Relaxed structures: Sn2Si3C4Ge

Films of Sn2Si3C4Ge with (11-20) faces were cut to different thicknesses. Each has the bulk's composition, and bare surfaces. Indices refer to the conventional cell of the ordered crystal (P3m1). The in-plane lattice was held at the bulk's, and all atoms relaxed.

Sn2Si3C4Ge (P3m1), relaxed in PBE:
{"group": "P3m1", "cell": {"a": 3.441, "c": 14.43}, "sites": [["C", "1b", "1/3", "2/3", 0.563], ["C", "1b", "1/3", "2/3", 0.9406], ["C", "1c", "2/3", "1/3", 0.1517], ["C", "1c", "2/3", "1/3", 0.733], ["Ge", "1a", 0, 0, 0.3539], ["Si", "1a", 0, 0, 0.1884], ["Si", "1b", "1/3", "2/3", 0.431], ["Si", "1c", "2/3", "1/3", 0.603], ["Sn", "1b", "1/3", "2/3", 0.7892], ["Sn", "1c", "2/3", "1/3", 0.9962]]}

The (11-20) surface of Sn2Si3C4Ge (P3m1), 3.4 Å film, relaxed in PBE:
20
Lattice="14.4304 0 0 0 5.9608 0 0 0 14.7207" pbc="T T F"
Ge 9.402 2.695 5.807
C 0.844 0.909 6.447
C 4.016 5.135 6.646
Sn 2.907 0.892 6.85
Sn 14.291 5.056 6.834
C 12.212 4.737 6.886
C 6.602 0.885 7.006
Si 11.39 3.137 7.094
Si 5.713 5.311 7.203
Si 8.382 1.045 7.251
Si 5.713 2.331 7.518
Si 8.382 4.025 7.47
Si 11.39 0.157 7.627
C 6.602 3.866 7.714
C 12.212 1.757 7.835
Sn 14.291 2.076 7.886
Sn 2.907 3.872 7.871
C 4.016 2.154 8.075
C 0.844 3.89 8.274
Ge 9.402 5.675 8.914

The (11-20) surface of Sn2Si3C4Ge (P3m1), 5.2 Å film, relaxed in PBE:
30
Lattice="14.4304 0 0 0 5.9608 0 0 0 16.4414" pbc="T T F"
Ge 9.33 3.327 5.783
Sn 0.011 4.75 6.388
Sn 2.95 0.901 6.487
C 4.003 5.036 6.548
C 0.876 0.744 6.599
C 6.436 1.027 6.812
Si 8.217 1.408 6.754
Si 5.708 5.294 6.923
Si 11.45 3.054 6.967
C 12.406 4.602 7.439
Si 11.584 0.098 8.221
C 12.212 1.824 8.221
Sn 0.05 1.889 8.221
C 3.81 1.99 8.221
Si 5.67 2.071 8.221
Si 8.274 3.616 8.221
C 0.908 3.888 8.221
Sn 3.049 3.974 8.221
C 6.381 3.968 8.221
Ge 9.275 5.807 8.221
C 12.406 4.602 9.003
Si 11.45 3.054 9.475
Si 5.708 5.294 9.519
C 6.436 1.027 9.63
Si 8.217 1.408 9.687
C 0.876 0.744 9.843
C 4.003 5.036 9.894
Sn 2.95 0.901 9.954
Sn 0.011 4.75 10.053
Ge 9.33 3.327 10.658

The (11-20) surface of Sn2Si3C4Ge (P3m1), 6.9 Å film, relaxed in PBE:
40
Lattice="14.4304 0 0 0 5.9608 0 0 0 18.1622" pbc="T T F"
Ge 9.267 3.268 5.699
C 0.863 0.959 6.363
C 4.024 4.992 6.51
Sn 2.961 0.839 6.553
Si 8.252 1.302 6.635
Sn 14.349 5.027 6.582
C 6.497 0.921 6.89
C 12.247 4.788 6.891
Si 11.443 3.162 7.023
Si 5.709 5.23 7.024
Si 8.258 3.726 7.994
Sn 0.057 1.943 8.117
Sn 3.056 3.945 8.138
C 12.24 1.895 8.201
C 3.847 1.957 8.193
Si 5.738 1.995 8.207
C 0.872 3.933 8.185
C 6.355 3.918 8.224
Ge 9.33 5.852 8.198
Si 11.723 5.915 8.259
C 6.355 0.938 9.938
Si 11.723 2.934 9.903
C 0.872 0.952 9.977
Sn 3.056 0.964 10.024
Ge 9.33 2.872 9.964
Sn 0.057 4.923 10.045
C 3.847 4.938 9.969
C 12.24 4.875 9.961
Si 5.738 4.976 9.955
Si 8.258 0.746 10.168
Si 11.443 0.182 11.139
Si 5.709 2.25 11.138
C 12.247 1.807 11.272
C 6.497 3.901 11.272
Si 8.252 4.283 11.527
Sn 14.349 2.047 11.58
Sn 2.961 3.82 11.61
C 4.024 2.012 11.652
C 0.863 3.939 11.8
Ge 9.267 0.288 12.463
